Relaxed structures: Nb

In pure Nb, one Nb atom in 32 was replaced by Ti, Zr or Hf. All runs used one cell of 32 atoms, in which the atoms and the lattice relaxed.

Hf substituting for Nb in Nb (Im-3m), 1 in 32, relaxed in PBE (VASP):
{"group": "Fm-3m", "cell": {"a": 13.258}, "sites": [["Hf", "4a", 0, 0, 0], ["Nb", "4b", 0, 0, 0.5], ["Nb", "8c", 0.25, 0.25, 0.25], ["Nb", "24d", 0, 0.25, 0.25], ["Nb", "24e", 0, 0, 0.248], ["Nb", "32f", 0.1242, 0.1242, 0.3758], ["Nb", "32f", 0.1274, 0.1274, 0.1274]]}
